Relaxed structures: MnFePtNi

In MnFePtNi, every Mn atom was replaced by Co, Pd or Re. Each began in the structure of MnFePtNi, and the atoms and the lattice relaxed within its symmetry.

ReFePtNi (Pmmm), held on the lattice of MnFePtNi, spin-polarized, relaxed in PBE (VASP):
{"group": "Pmmm", "cell": {"a": 3.657, "b": 3.781, "c": 3.795}, "sites": [["Fe", "1d", 0.5, 0, 0.5], ["Ni", "1g", 0, 0.5, 0.5], ["Pt", "1a", 0, 0, 0], ["Re", "1f", 0.5, 0.5, 0]]}
